Relaxed structures from a DFT study of Nb on Ga's site in GaAs (F-43m)

They can include metastable forms and reference structures, such as a clean host or a free molecule. Learned potentials proposed many of the starting structures, and made any amorphous part.

A periodic cell (As27Ga26Nb, charge +2), relaxed in r2SCAN:
54
Lattice="-8.502 0 8.502 0 8.502 8.502 -8.502 8.502 0" pbc="T T T"
Ga -5.615 5.627 0.043
Ga -2.867 2.873 0.064
Ga -5.668 2.856 2.84
Ga -2.845 5.674 2.844
Ga -2.881 0.067 2.881
Ga -0.056 2.875 2.865
Ga -8.466 5.626 2.888
Ga -5.633 8.475 2.869
As -4.248 4.255 4.253
As -7.089 7.093 4.266
As -9.913 9.92 4.271
Ga -5.62 0.067 5.62
Ga -8.447 2.87 5.64
Ga -0.044 5.626 5.612
Ga -2.868 8.469 5.636
Ga -2.833 2.851 5.663
Ga -11.325 5.686 5.681
Ga -5.66 5.672 5.655
Ga -8.5 8.504 5.684
Ga -5.684 11.337 5.683
As -7.087 4.278 7.086
As -9.914 7.092 7.089
As -4.271 7.092 7.087
As -12.727 9.92 7.085
As -7.087 9.922 7.088
As -9.911 12.743 7.089
Ga -5.631 2.876 8.436
Ga -2.889 5.624 8.45
Ga -8.502 5.687 8.502
Ga -11.319 8.504 8.502
Ga -5.685 8.505 8.502
Ga -8.501 11.324 8.502
Nb -8.481 16.893 8.521
As -9.917 4.279 9.92
As -12.736 7.094 9.916
As -7.089 7.093 9.915
As -9.916 9.922 9.916
As -4.276 9.921 9.921
As -15.599 9.952 9.895
As -12.767 12.743 9.932
As -7.091 12.746 9.915
As -10.007 15.534 9.986
Ga -5.681 5.684 11.32
Ga -8.503 8.505 11.319
Ga -11.324 11.336 11.319
As -9.916 7.093 12.736
As -7.088 9.92 12.733
As -15.57 12.744 12.738
As -12.75 9.961 12.758
As -9.94 12.739 12.772
As -12.753 15.576 12.752
As -15.511 15.535 15.505
As -9.881 9.916 15.638
As -12.735 12.74 15.571

A periodic cell (As27Ga26Nb, atomic moments summing to 1.4 μB), relaxed in r2SCAN:
54
Lattice="-8.502 0 8.502 0 8.502 8.502 -8.502 8.502 0" pbc="T T T"
Ga -2.842 2.849 0.008
Ga -5.636 5.643 0.01
Ga -5.668 2.838 2.837
Ga -2.854 0.012 2.853
Ga -8.496 5.644 2.864
As -4.25 4.255 4.252
As -7.082 7.092 4.252
As -9.918 9.924 4.252
Ga -5.648 0.012 5.648
Ga -0.008 5.647 5.64
Ga -8.499 2.85 5.661
Ga -2.834 2.838 5.665
Ga -11.332 5.673 5.673
Ga -5.667 5.675 5.664
Ga -8.502 8.506 5.666
Ga -5.673 11.341 5.673
As -7.083 4.262 7.081
As -9.916 7.091 7.087
As -4.254 7.093 7.081
As -12.75 9.924 7.084
As -7.085 9.921 7.086
As -9.919 12.751 7.084
Ga -5.658 2.852 8.492
Ga -2.864 5.646 8.49
Ga -8.502 5.672 8.502
Ga -11.337 8.506 8.501
Ga -5.667 8.506 8.503
Ga -8.502 11.338 8.502
Nb -8.494 16.932 8.509
As -9.921 4.262 9.923
As -12.748 7.092 9.924
As -7.087 7.092 9.918
As -9.917 9.921 9.919
As -4.253 9.925 9.921
As -15.554 9.967 9.949
As -12.762 12.748 9.922
As -7.083 12.751 9.921
As -9.99 15.515 9.986
Ga -8.507 2.852 11.346
Ga -11.337 5.675 11.339
Ga -5.674 5.674 11.33
Ga -8.502 8.507 11.338
Ga -11.332 11.341 11.33
Ga -14.151 8.517 11.353
As -15.582 12.749 12.746
As -9.922 7.093 12.753
As -12.752 9.945 12.754
As -7.084 9.925 12.754
As -9.925 12.746 12.762
As -12.752 15.584 12.753
Ga -11.352 8.519 14.156
As -15.515 15.514 15.52
As -9.945 9.96 15.564
As -12.742 12.746 15.584

A periodic cell (As27Ga26Nb, charge -2, atomic moments summing to 1.4 μB), relaxed in r2SCAN:
54
Lattice="-8.502 0 8.502 0 8.502 8.502 -8.502 8.502 0" pbc="T T T"
As -4.272 4.263 4.232
As -7.09 7.124 4.192
As -9.936 9.916 4.23
Ga -8.48 2.946 5.62
Ga -5.692 5.703 5.636
Ga -8.499 8.5 5.649
Ga -2.847 2.84 5.658
Ga -2.079 7.806 6.419
As -7.062 4.279 7.085
As -4.282 7.008 7.132
As -9.935 7.087 7.071
As -12.775 9.916 7.073
As -7.071 9.922 7.067
As -9.932 12.764 7.073
Ga -11.384 2.944 8.525
Ga -8.507 5.682 8.498
Ga -11.355 8.5 8.508
Ga -5.664 8.495 8.493
Ga -14.222 11.29 8.528
Ga -8.518 11.334 8.487
Ga -11.425 14.072 8.585
As -9.984 15.615 9.815
As -9.919 4.277 9.943
As -12.812 7.124 9.919
As -7.072 7.081 9.93
As -15.655 9.826 9.856
As -9.937 9.922 9.934
As -4.266 9.948 9.91
As -7.123 12.808 9.884
As -12.777 12.629 9.981
Ga -11.367 5.702 11.315
Ga -8.509 8.495 11.339
Ga -2.848 8.483 11.304
Ga -16.98 11.291 11.289
Ga -5.706 11.369 11.3
Ga -14.175 14.108 11.332
Ga -8.567 14.258 11.268
Ga -14.124 8.665 11.386
Ga -11.404 11.217 11.463
As -9.864 7.003 12.721
As -7.095 9.947 12.741
As -15.523 12.627 12.733
As -9.935 12.797 12.681
As -12.778 15.593 12.73
As -12.561 9.674 12.943
Ga -14.042 11.215 14.104
Ga -16.917 14.07 14.086
Ga -5.7 8.484 14.16
Ga -11.357 14.158 14.151
As -10.264 10.287 15.24
As -15.689 15.615 15.528
As -12.825 12.798 15.575
Nb -8.828 8.724 16.678
Ga -14.237 14.257 16.945

A periodic cell (As27Ga26Nb, charge -4), relaxed in r2SCAN:
54
Lattice="-8.502 0 8.502 0 8.502 8.502 -8.502 8.502 0" pbc="T T T"
Ga -2.363 2.327 0.425
As -7.158 7.154 4.12
As -4.306 4.293 4.198
As -9.95 9.949 4.209
Ga -2.867 2.867 5.641
Ga -5.748 5.748 5.572
Ga -8.528 8.514 5.636
Ga -8.058 2.311 6.154
Ga -2.257 7.919 6.243
As -7.031 4.327 7.074
As -4.332 6.987 7.11
As -9.945 7.067 7.059
As -12.797 9.946 7.061
As -7.081 9.922 7.066
As -9.942 12.795 7.066
Ga -8.507 5.677 8.498
Ga -11.365 8.513 8.48
Ga -5.682 8.487 8.504
Ga -8.524 11.343 8.483
Ga -5.685 2.891 8.569
Ga -11.374 14.165 8.601
As -15.801 9.969 9.705
As -9.931 15.76 9.756
As -7.063 7.045 9.941
As -12.881 7.155 9.85
As -9.938 9.921 9.929
As -7.156 12.855 9.852
As -9.931 4.329 9.974
As -4.33 9.883 10.007
As -12.698 12.685 10.008
Ga -14.286 8.729 11.224
Ga -8.44 2.889 11.319
Ga -11.431 5.747 11.259
Ga -8.5 8.485 11.326
Ga -5.748 11.401 11.261
Ga -8.692 14.23 11.261
Ga -11.372 16.912 11.347
Ga -14.132 14.12 11.378
Ga -11.322 11.286 11.512
As -9.888 6.98 12.676
As -6.992 9.875 12.68
As -12.706 9.724 12.798
As -9.729 12.63 12.843
As -15.501 12.681 12.81
As -12.678 15.474 12.828
Ga -16.903 14.161 14.14
Ga -14.156 16.906 14.141
Ga -13.995 11.281 14.184
Ga -11.292 13.949 14.21
As -10.568 10.469 14.92
As -15.748 15.757 15.585
As -12.659 12.626 15.775
Nb -9.157 9.118 16.353
Ga -14.242 14.224 16.822

A periodic cell (As27Ga26Nb, charge -3, atomic moments summing to 0.7 μB), relaxed in r2SCAN:
54
Lattice="-8.502 0 8.502 0 8.502 8.502 -8.502 8.502 0" pbc="T T T"
Ga -2.899 2.862 0.122
As -4.277 4.267 4.218
As -7.121 7.122 4.158
As -9.93 9.929 4.23
Ga -5.715 5.709 5.603
Ga -8.503 8.493 5.645
Ga -2.841 2.856 5.661
Ga -8.302 2.605 5.841
Ga -2.168 7.841 6.351
As -7.033 4.28 7.085
As -4.299 6.965 7.135
As -9.926 7.07 7.078
As -12.77 9.931 7.073
As -7.071 9.906 7.075
As -9.918 12.78 7.079
Ga -8.495 5.661 8.498
Ga -11.352 8.506 8.501
Ga -5.658 8.476 8.5
Ga -8.511 11.33 8.494
Ga -14.183 11.34 8.559
Ga -11.366 14.117 8.615
As -9.882 15.696 9.747
As -15.734 9.897 9.761
As -7.051 7.043 9.94
As -12.847 7.138 9.882
As -9.919 9.906 9.943
As -7.124 12.813 9.878
As -9.938 4.289 9.954
As -4.281 9.899 9.966
As -12.705 12.65 10.015
Ga -11.401 5.728 11.295
Ga -8.478 8.475 11.336
Ga -14.222 8.684 11.291
Ga -16.967 11.327 11.299
Ga -5.703 11.363 11.28
Ga -8.624 14.212 11.269
Ga -11.296 16.935 11.303
Ga -14.124 14.108 11.365
Ga -11.342 11.233 11.506
As -9.871 6.994 12.704
As -6.998 9.887 12.696
As -15.519 12.666 12.765
As -9.786 12.658 12.809
As -12.687 15.536 12.771
As -12.656 9.688 12.861
Ga -14.049 11.233 14.126
Ga -16.898 14.133 14.131
Ga -11.289 14.046 14.177
Ga -14.155 16.929 14.164
As -10.526 10.389 15.099
As -12.829 12.786 15.633
As -15.777 15.77 15.566
Nb -9.038 9.004 16.498
Ga -14.315 14.3 16.891

A periodic cell (As27Ga26Nb, charge -3, atomic moments summing to 1.9 μB), relaxed in r2SCAN:
54
Lattice="-8.502 0 8.502 0 8.502 8.502 -8.502 8.502 0" pbc="T T T"
Ga -2.879 2.884 0.048
As -4.281 4.265 4.224
As -7.106 7.124 4.171
As -9.925 9.929 4.23
Ga -5.711 5.709 5.625
Ga -8.499 8.495 5.649
Ga -2.839 2.855 5.66
Ga -8.425 2.711 5.872
Ga -2.139 7.839 6.394
As -7.039 4.28 7.113
As -4.305 7.004 7.137
As -9.925 7.072 7.079
As -12.763 9.929 7.077
As -7.075 9.923 7.069
As -9.928 12.79 7.073
Ga -8.492 5.676 8.515
Ga -11.346 8.502 8.507
Ga -5.67 8.496 8.503
Ga -8.522 11.342 8.485
Ga -14.176 11.328 8.571
Ga -11.374 14.142 8.6
As -15.69 9.864 9.781
As -9.898 15.679 9.801
As -9.927 4.265 9.936
As -12.831 7.126 9.892
As -9.928 9.924 9.941
As -7.133 12.817 9.883
As -7.06 7.074 9.951
As -4.277 9.93 9.951
As -12.713 12.673 9.996
Ga -11.383 5.705 11.292
Ga -8.499 8.491 11.345
Ga -14.205 8.68 11.298
Ga -16.955 11.302 11.282
Ga -5.732 11.361 11.306
Ga -8.607 14.221 11.289
Ga -11.317 16.965 11.306
Ga -14.137 14.115 11.353
Ga -11.372 11.244 11.485
As -9.893 7.015 12.701
As -15.53 12.658 12.738
As -12.649 9.685 12.849
As -7.066 9.915 12.761
As -9.821 12.691 12.781
As -12.704 15.554 12.759
Ga -14.058 11.226 14.094
Ga -16.928 14.114 14.087
Ga -11.303 14.071 14.169
Ga -14.153 16.956 14.152
As -10.537 10.319 15.089
As -15.687 15.653 15.518
As -12.829 12.775 15.603
Nb -8.866 8.836 16.529
Ga -14.263 14.257 16.92

A periodic cell (As27Ga26Nb, charge -1, atomic moments summing to 1.9 μB), relaxed in r2SCAN:
54
Lattice="-8.502 0 8.502 0 8.502 8.502 -8.502 8.502 0" pbc="T T T"
As -7.077 7.082 4.248
As -9.918 9.92 4.25
As -4.25 4.249 4.252
Ga -2.862 8.491 5.638
Ga -5.673 5.664 5.674
Ga -8.495 8.502 5.662
Ga -11.335 11.333 5.671
As -7.084 4.236 7.087
As -9.917 7.087 7.087
As -4.246 7.076 7.085
As -12.757 9.919 7.086
As -7.081 9.923 7.085
As -9.919 12.758 7.084
Nb -8.538 0.089 8.469
Ga -8.503 5.659 8.501
Ga -11.343 8.502 8.508
Ga -5.66 8.501 8.498
Ga -14.162 11.333 8.527
Ga -8.498 11.347 8.505
Ga -11.331 14.169 8.521
As -9.916 4.236 9.921
As -12.756 7.082 9.927
As -7.086 7.085 9.917
As -9.919 9.923 9.921
As -4.244 9.917 9.921
As -12.753 12.752 9.923
As -7.077 12.759 9.928
As -9.914 15.562 9.938
As -15.517 9.927 9.992
Ga -11.33 5.664 11.33
Ga -8.506 8.502 11.341
Ga -16.979 11.334 11.348
Ga -11.339 11.338 11.348
Ga -5.668 11.328 11.335
Ga -14.168 14.167 11.337
Ga -8.509 14.165 11.345
Ga -11.328 16.986 11.333
Ga -14.139 8.509 11.369
As -9.918 7.076 12.757
As -12.746 9.927 12.759
As -7.084 9.918 12.758
As -15.58 12.752 12.755
As -9.925 12.76 12.753
As -12.752 15.592 12.754
Ga -8.519 11.352 14.144
Ga -14.156 11.338 14.168
Ga -16.984 14.169 14.173
Ga -11.336 14.165 14.17
Ga -14.175 16.986 14.177
As -10.033 9.991 15.467
As -12.751 12.76 15.584
As -15.57 15.564 15.592
Ga -11.357 11.349 16.987
Ga -14.164 14.166 16.997

A periodic cell (As27Ga26Nb, charge +1, atomic moments summing to 0.7 μB), relaxed in r2SCAN:
54
Lattice="-8.502 0 8.502 0 8.502 8.502 -8.502 8.502 0" pbc="T T T"
Ga -2.843 2.859 0.039
Ga -5.61 5.622 0.024
Ga -5.67 2.844 2.839
Ga -2.841 5.681 2.848
Ga -5.653 8.498 2.846
Ga -2.87 0.045 2.868
Ga -0.033 2.867 2.857
Ga -8.484 5.634 2.867
As -4.251 4.254 4.252
As -7.092 7.094 4.25
As -9.916 9.922 4.262
Ga -5.634 0.044 5.636
Ga -8.472 2.86 5.649
Ga -0.021 5.638 5.636
Ga -2.834 2.844 5.663
Ga -11.326 5.675 5.677
Ga -5.663 5.681 5.653
Ga -8.502 8.504 5.675
Ga -2.848 8.497 5.655
Ga -5.675 11.337 5.68
As -7.084 4.277 7.075
As -9.915 7.09 7.088
As -4.263 7.094 7.083
As -12.741 9.925 7.084
As -7.086 9.92 7.087
As -9.918 12.748 7.088
Ga -5.653 2.868 8.461
Ga -2.888 5.63 8.474
Ga -8.502 5.678 8.502
Ga -11.329 8.506 8.499
Ga -5.675 8.506 8.504
Ga -8.503 11.33 8.501
Nb -8.487 16.895 8.514
As -9.921 4.278 9.929
As -12.741 7.093 9.919
As -7.088 7.091 9.916
As -9.917 9.92 9.917
As -4.263 9.926 9.921
As -15.592 9.984 9.902
As -12.772 12.741 9.926
As -7.085 12.746 9.916
As -10.016 15.515 9.98
Ga -5.679 5.677 11.326
Ga -8.502 8.505 11.328
Ga -11.33 11.338 11.322
As -7.087 9.921 12.744
As -15.575 12.745 12.747
As -9.912 7.094 12.752
As -12.752 9.948 12.753
As -9.932 12.741 12.762
As -12.752 15.578 12.755
As -15.49 15.509 15.527
As -9.901 9.963 15.619
As -12.728 12.733 15.58

A periodic cell (As64Ga63Nb, charge +2), relaxed in r2SCAN:
128
Lattice="-11.336 0 11.336 0 11.336 11.336 -11.336 11.336 0" pbc="T T T"
Ga -2.876 2.876 0.05
Ga -5.668 5.665 0.022
Ga -8.455 8.456 0.041
Ga -5.68 2.849 2.847
Ga -8.493 5.662 2.845
Ga -2.847 5.681 2.846
Ga -5.661 8.492 2.845
Ga -2.884 0.047 2.883
Ga -0.047 2.878 2.876
Ga -11.299 8.456 2.882
Ga -8.464 11.3 2.872
As -4.253 4.256 4.253
As -7.084 7.085 4.253
As -9.92 9.921 4.27
As -12.752 12.753 4.273
Ga -5.668 0.017 5.668
Ga -8.491 2.848 5.658
Ga -2.847 2.847 5.677
Ga -11.316 5.664 5.67
Ga -5.669 5.67 5.667
Ga -0.021 5.665 5.667
Ga -14.168 8.505 5.682
Ga -8.493 8.492 5.676
Ga -2.846 8.492 5.658
Ga -11.335 11.335 5.693
Ga -5.668 11.313 5.668
Ga -8.507 14.168 5.678
As -7.084 4.255 7.082
As -9.921 7.09 7.089
As -4.254 7.085 7.082
As -12.754 9.919 7.092
As -7.092 9.918 7.091
As -15.584 12.752 7.087
As -9.917 12.757 7.091
As -12.755 15.582 7.09
Ga -8.454 0.047 8.452
Ga -5.659 2.848 8.488
Ga -11.291 2.875 8.463
Ga -14.166 5.676 8.508
Ga -8.491 5.68 8.489
Ga -2.845 5.662 8.489
Ga -16.991 8.505 8.505
Ga -11.333 8.507 8.507
Ga -5.678 8.491 8.489
Ga -0.041 8.455 8.451
Ga -14.166 11.34 8.506
Ga -8.507 11.333 8.506
Ga -2.872 11.295 8.465
Ga -11.34 14.166 8.505
Ga -5.677 14.166 8.507
Ga -8.505 16.991 8.504
As -9.921 4.274 9.919
As -12.756 7.093 9.917
As -7.09 7.089 9.92
As -15.58 9.919 9.917
As -9.921 9.922 9.92
As -4.273 9.921 9.918
As -18.398 12.752 9.919
As -12.752 12.753 9.919
As -7.093 12.757 9.916
As -15.582 15.582 9.916
As -9.917 15.581 9.916
As -12.751 18.4 9.919
Ga -8.459 2.878 11.286
Ga -11.337 5.695 11.336
Ga -5.669 5.665 11.314
Ga -14.166 8.507 11.339
Ga -8.508 8.507 11.332
Ga -2.883 8.455 11.292
Ga -16.979 11.335 11.337
Ga -11.337 11.337 11.336
Ga -5.695 11.336 11.334
Ga -14.166 14.166 11.331
Ga -8.507 14.166 11.339
Ga -11.336 16.979 11.335
Nb -11.327 22.616 11.344
As -21.258 12.77 12.746
As -12.752 4.275 12.752
As -15.583 7.09 12.752
As -9.918 7.093 12.754
As -18.402 9.922 12.753
As -12.752 9.922 12.751
As -7.093 9.919 12.754
As -15.58 12.757 12.754
As -9.921 12.753 12.752
As -4.276 12.753 12.752
As -18.415 15.592 12.76
As -12.756 15.581 12.755
As -7.092 15.582 12.755
As -15.6 18.409 12.763
As -9.922 18.401 12.752
As -12.803 21.222 12.793
Ga -8.507 5.677 14.164
Ga -11.341 8.507 14.165
Ga -5.682 8.505 14.165
Ga -14.166 11.333 14.165
Ga -8.507 11.34 14.165
Ga -16.994 14.167 14.165
Ga -11.333 14.166 14.165
Ga -14.169 16.991 14.167
As -12.752 7.089 15.583
As -15.581 9.918 15.58
As -9.919 9.919 15.579
As -18.415 12.765 15.593
As -12.756 12.757 15.58
As -7.088 12.752 15.585
As -21.247 15.592 15.592
As -15.59 15.587 15.59
As -9.918 15.582 15.582
As -18.422 18.418 15.585
As -12.766 18.408 15.6
As -15.598 21.243 15.597
Ga -8.506 8.505 16.989
Ga -11.339 11.336 16.978
Ga -14.166 14.166 16.995
Ga -17.005 17.006 17.003
As -12.754 9.921 18.4
As -15.591 12.763 18.418
As -9.922 12.753 18.398
As -18.417 15.587 18.418
As -12.762 15.59 18.419
As -21.243 18.409 18.407
As -15.586 18.418 18.422
As -18.411 21.243 18.41
As -15.591 15.59 21.248
As -18.409 18.409 21.243
As -21.212 21.222 21.208
As -12.739 12.752 21.275

A periodic cell (As64Ga63Nb, charge +1, atomic moments summing to 0.7 μB), relaxed in r2SCAN:
128
Lattice="-11.336 0 11.336 0 11.336 11.336 -11.336 11.336 0" pbc="T T T"
Ga -2.861 2.868 0.024
Ga -5.663 5.662 0.016
Ga -8.456 8.456 0.02
Ga -5.673 2.838 2.845
Ga -8.494 5.661 2.843
Ga -2.84 5.679 2.846
Ga -5.662 8.498 2.841
Ga -2.866 0.03 2.863
Ga -0.023 2.869 2.861
Ga -11.318 8.465 2.864
Ga -8.481 11.318 2.851
As -4.252 4.254 4.253
As -7.083 7.086 4.253
As -9.922 9.922 4.255
As -12.749 12.754 4.26
Ga -5.668 0.007 5.669
Ga -8.496 2.837 5.667
Ga -2.84 2.838 5.67
Ga -11.323 5.664 5.667
Ga -5.668 5.67 5.668
Ga -0.012 5.666 5.67
Ga -14.166 8.501 5.675
Ga -8.499 8.499 5.668
Ga -2.838 8.499 5.668
Ga -11.335 11.336 5.679
Ga -5.668 11.322 5.668
Ga -8.507 14.169 5.671
As -7.084 4.254 7.084
As -9.921 7.09 7.083
As -4.253 7.087 7.084
As -12.752 9.92 7.088
As -7.091 9.919 7.086
As -15.585 12.752 7.084
As -9.918 12.755 7.088
As -12.756 15.582 7.086
Ga -8.471 0.029 8.475
Ga -5.663 2.839 8.492
Ga -11.315 2.865 8.478
Ga -14.167 5.673 8.507
Ga -8.496 5.679 8.491
Ga -2.842 5.662 8.493
Ga -16.992 8.499 8.506
Ga -11.334 8.505 8.504
Ga -5.675 8.498 8.494
Ga -0.019 8.466 8.473
Ga -14.169 11.338 8.502
Ga -8.505 11.335 8.504
Ga -2.854 11.317 8.485
Ga -11.339 14.167 8.503
Ga -5.67 14.17 8.51
Ga -8.499 16.991 8.505
As -9.917 4.27 9.915
As -12.753 7.09 9.919
As -7.088 7.089 9.918
As -15.582 9.92 9.919
As -9.92 9.921 9.92
As -4.264 9.92 9.918
As -18.407 12.757 9.921
As -12.753 12.752 9.918
As -7.089 12.755 9.919
As -15.586 15.583 9.915
As -9.918 15.581 9.918
As -12.756 18.404 9.919
Ga -8.473 2.872 11.312
Ga -11.336 5.682 11.336
Ga -5.671 5.664 11.32
Ga -14.167 8.505 11.338
Ga -8.505 8.505 11.334
Ga -2.879 8.46 11.315
Ga -16.991 11.336 11.336
Ga -11.336 11.337 11.336
Ga -5.681 11.336 11.336
Ga -14.169 14.167 11.332
Ga -8.504 14.167 11.34
Ga -11.336 16.988 11.336
Nb -11.33 22.624 11.341
As -12.756 4.271 12.757
As -15.583 7.089 12.754
As -9.919 7.091 12.753
As -18.408 9.919 12.753
As -12.752 9.921 12.753
As -7.089 9.92 12.753
As -21.244 12.804 12.751
As -15.583 12.755 12.753
As -9.919 12.752 12.754
As -4.264 12.757 12.752
As -18.413 15.6 12.755
As -12.755 15.581 12.754
As -7.086 15.582 12.758
As -15.605 18.401 12.759
As -9.916 18.404 12.754
As -12.81 21.197 12.787
Ga -8.505 5.675 14.166
Ga -11.338 8.505 14.168
Ga -5.679 8.5 14.166
Ga -14.167 11.335 14.168
Ga -8.504 11.338 14.17
Ga -17 14.17 14.162
Ga -11.333 14.167 14.169
Ga -14.172 16.991 14.167
As -12.75 7.09 15.589
As -15.581 9.918 15.585
As -9.919 9.92 15.585
As -18.418 12.761 15.587
As -12.754 12.755 15.585
As -7.086 12.751 15.59
As -21.251 15.598 15.594
As -15.59 15.582 15.59
As -9.915 15.581 15.586
As -18.423 18.419 15.589
As -12.761 18.405 15.595
As -15.594 21.245 15.592
Ga -8.506 8.502 16.998
Ga -11.337 11.336 16.993
Ga -14.165 14.168 17.002
Ga -17.004 17.002 17.004
As -12.75 9.922 18.416
As -15.589 12.76 18.422
As -9.922 12.753 18.413
As -18.417 15.582 18.418
As -12.756 15.596 18.416
As -21.247 18.406 18.414
As -15.584 18.417 18.42
As -18.414 21.245 18.418
As -18.4 18.399 21.249
As -21.198 21.195 21.222
As -12.759 12.794 21.264
As -15.593 15.597 21.254

A periodic cell (As64Ga63Nb, charge +2), relaxed in r2SCAN:
128
Lattice="-11.336 0 11.336 0 11.336 11.336 -11.336 11.336 0" pbc="T T T"
Nb 0.001 0.001 0
Ga -5.661 5.662 0.011
Ga -8.456 8.454 0.037
Ga -2.878 2.875 0.054
Ga -5.683 2.848 2.846
Ga -8.494 5.658 2.844
Ga -2.849 5.683 2.849
Ga -5.658 8.493 2.845
Ga -2.88 0.037 2.879
Ga -0.05 2.876 2.878
Ga -11.299 8.453 2.88
Ga -8.457 11.286 2.878
As -4.255 4.253 4.253
As -7.085 7.084 4.251
As -9.924 9.916 4.271
As -12.761 12.754 4.27
Ga -5.669 0.011 5.667
Ga -8.492 2.847 5.655
Ga -2.846 2.847 5.68
Ga -11.326 5.661 5.676
Ga -5.669 5.67 5.667
Ga -0.011 5.663 5.66
Ga -14.166 8.505 5.681
Ga -8.492 8.493 5.677
Ga -2.847 8.492 5.657
Ga -11.34 11.338 5.685
Ga -5.667 11.326 5.669
Ga -8.506 14.165 5.681
As -7.083 4.252 7.082
As -9.923 7.089 7.085
As -4.253 7.083 7.084
As -12.753 9.921 7.091
As -7.088 9.925 7.085
As -15.586 12.749 7.085
As -9.922 12.752 7.09
As -12.748 15.586 7.085
Ga -8.457 0.036 8.457
Ga -5.654 2.847 8.489
Ga -11.284 2.875 8.459
Ga -14.166 5.68 8.507
Ga -8.489 5.682 8.486
Ga -2.844 5.657 8.491
Ga -16.991 8.505 8.507
Ga -11.335 8.507 8.505
Ga -5.68 8.492 8.489
Ga -0.037 8.453 8.455
Ga -14.166 11.341 8.506
Ga -8.507 11.335 8.506
Ga -2.879 11.281 8.458
Ga -11.34 14.167 8.506
Ga -5.681 14.165 8.507
Ga -8.506 16.99 8.506
As -9.914 4.275 9.916
As -12.752 7.092 9.921
As -7.087 7.088 9.921
As -15.581 9.921 9.919
As -9.921 9.92 9.92
As -4.273 9.913 9.922
As -18.401 12.754 9.91
As -12.751 12.751 9.921
As -7.091 12.751 9.921
As -15.586 15.587 9.923
As -9.922 15.582 9.921
As -12.756 18.403 9.915
Ga -8.458 2.875 11.287
Ga -11.337 5.686 11.336
Ga -5.675 5.663 11.325
Ga -14.168 8.507 11.338
Ga -8.506 8.507 11.333
Ga -2.879 8.454 11.298
Ga -16.988 11.337 11.332
Ga -11.336 11.335 11.336
Ga -5.686 11.337 11.338
Ga -14.166 14.167 11.332
Ga -8.507 14.167 11.338
Ga -11.337 16.989 11.335
As -15.587 7.088 12.749
As -18.4 9.915 12.749
As -15.582 12.752 12.749
As -12.751 15.582 12.75
As -7.088 15.587 12.748
As -12.757 4.276 12.758
As -9.921 7.092 12.751
As -12.752 9.92 12.752
As -7.092 9.921 12.752
As -21.234 12.776 12.776
As -9.921 12.752 12.75
As -4.273 12.753 12.762
As -18.421 15.587 12.767
As -15.599 18.409 12.765
As -9.918 18.402 12.754
As -12.777 21.233 12.777
Ga -8.507 5.681 14.165
Ga -11.339 8.507 14.166
Ga -5.681 8.506 14.165
Ga -14.167 11.335 14.165
Ga -8.507 11.341 14.166
Ga -16.992 14.165 14.166
Ga -11.334 14.167 14.165
Ga -14.166 16.991 14.165
As -12.75 7.089 15.586
As -15.586 9.925 15.585
As -9.92 9.921 15.581
As -18.417 12.766 15.591
As -12.751 12.752 15.581
As -7.088 12.75 15.586
As -21.24 15.587 15.587
As -15.588 15.588 15.587
As -9.925 15.587 15.586
As -18.419 18.419 15.587
As -12.767 18.407 15.6
As -15.596 21.24 15.596
Ga -8.506 8.505 16.99
Ga -11.334 11.337 16.986
Ga -14.167 14.165 16.991
Ga -17.005 17.004 17.004
As -12.75 9.914 18.399
As -15.589 12.766 18.42
As -9.911 12.752 18.401
As -18.42 15.588 18.42
As -12.769 15.585 18.423
As -21.242 18.408 18.408
As -15.588 18.419 18.42
As -18.412 21.24 18.411
As -12.774 12.773 21.235
As -15.586 15.585 21.241
As -18.408 18.407 21.242
As -21.234 21.233 21.232
